Relaxed structures: Sr6PbSnO2

A uniaxial stress strained Sr6PbSnO2 along [100]. Positive strain is tensile. The atoms and the rest of the lattice relaxed, so that the only stress is the imposed one.

Sr6PbSnO2 (P4/mmm), -2% uniaxial strain along [100], relaxed in LDA (VASP):
{"group": "Pmmm", "cell": {"a": 4.945, "b": 5.067, "c": 10.127}, "sites": [["O", "2t", 0.5, 0.5, 0.2504], ["Pb", "1a", 0, 0, 0], ["Sn", "1c", 0, 0, 0.5], ["Sr", "1f", 0.5, 0.5, 0], ["Sr", "1h", 0.5, 0.5, 0.5], ["Sr", "2r", 0, 0.5, 0.2512], ["Sr", "2s", 0.5, 0, 0.2513]]}

Sr6PbSnO2 (P4/mmm), -1% uniaxial strain along [100], relaxed in LDA (VASP):
{"group": "Pmmm", "cell": {"a": 4.995, "b": 5.056, "c": 10.106}, "sites": [["O", "2t", 0.5, 0.5, 0.2504], ["Pb", "1a", 0, 0, 0], ["Sn", "1c", 0, 0, 0.5], ["Sr", "1f", 0.5, 0.5, 0], ["Sr", "1h", 0.5, 0.5, 0.5], ["Sr", "2r", 0, 0.5, 0.2513], ["Sr", "2s", 0.5, 0, 0.2513]]}

Sr6PbSnO2 (P4/mmm), +1% uniaxial strain along [100], relaxed in LDA (VASP):
{"group": "Pmmm", "cell": {"a": 5.035, "b": 5.096, "c": 10.067}, "sites": [["O", "2t", 0.5, 0.5, 0.2504], ["Pb", "1a", 0, 0, 0], ["Sn", "1c", 0, 0, 0.5], ["Sr", "1f", 0.5, 0.5, 0], ["Sr", "1h", 0.5, 0.5, 0.5], ["Sr", "2r", 0, 0.5, 0.2513], ["Sr", "2s", 0.5, 0, 0.2513]]}

Sr6PbSnO2 (P4/mmm), +2% uniaxial strain along [100], relaxed in LDA (VASP):
{"group": "Pmmm", "cell": {"a": 5.026, "b": 5.146, "c": 10.049}, "sites": [["O", "2t", 0.5, 0.5, 0.2504], ["Pb", "1a", 0, 0, 0], ["Sn", "1c", 0, 0, 0.5], ["Sr", "1f", 0.5, 0.5, 0], ["Sr", "1h", 0.5, 0.5, 0.5], ["Sr", "2r", 0, 0.5, 0.2512], ["Sr", "2s", 0.5, 0, 0.2513]]}

Sr6PbSnO2 (P4/mmm), +2% uniaxial strain along [100], other dimensions held, relaxed in LDA (VASP):
{"group": "Pmmm", "cell": {"a": 5.046, "b": 5.146, "c": 10.086}, "sites": [["O", "2t", 0.5, 0.5, 0.2505], ["Pb", "1a", 0, 0, 0], ["Sn", "1c", 0, 0, 0.5], ["Sr", "1f", 0.5, 0.5, 0], ["Sr", "1h", 0.5, 0.5, 0.5], ["Sr", "2r", 0, 0.5, 0.2513], ["Sr", "2s", 0.5, 0, 0.2513]]}
